Relaxed structures: Ta4Rh

In Ta4Rh, every Rh atom was replaced by Co, Ni or Pd. Each began in the structure of Ta4Rh, and the atoms and the lattice relaxed within its symmetry.

Ta4Co (I4/m), spin-polarized, relaxed in PBEsol (VASP) (doubtful: it relaxed to a cell whose proportions differ from the given one's by over 8%):
{"group": "I4/m", "cell": {"a": 7.05, "c": 3.256}, "sites": [["Co", "2a", 0, 0, 0], ["Ta", "8h", 0.0948, 0.7071, 0.5]]}

Ta4Ni (I4/m), held on the lattice of Ta4Rh, relaxed in r2SCAN (VASP):
{"group": "I4/m", "cell": {"a": 7.182, "c": 3.321}, "sites": [["Ni", "2a", 0, 0, 0], ["Ta", "8h", 0.0931, 0.7048, 0.5]]}

Ta4Ni (I4/m), held on the lattice of Ta4Rh, relaxed in PBEsol (VASP):
{"group": "I4/m", "cell": {"a": 7.129, "c": 3.302}, "sites": [["Ni", "2a", 0, 0, 0], ["Ta", "8h", 0.0929, 0.7048, 0.5]]}
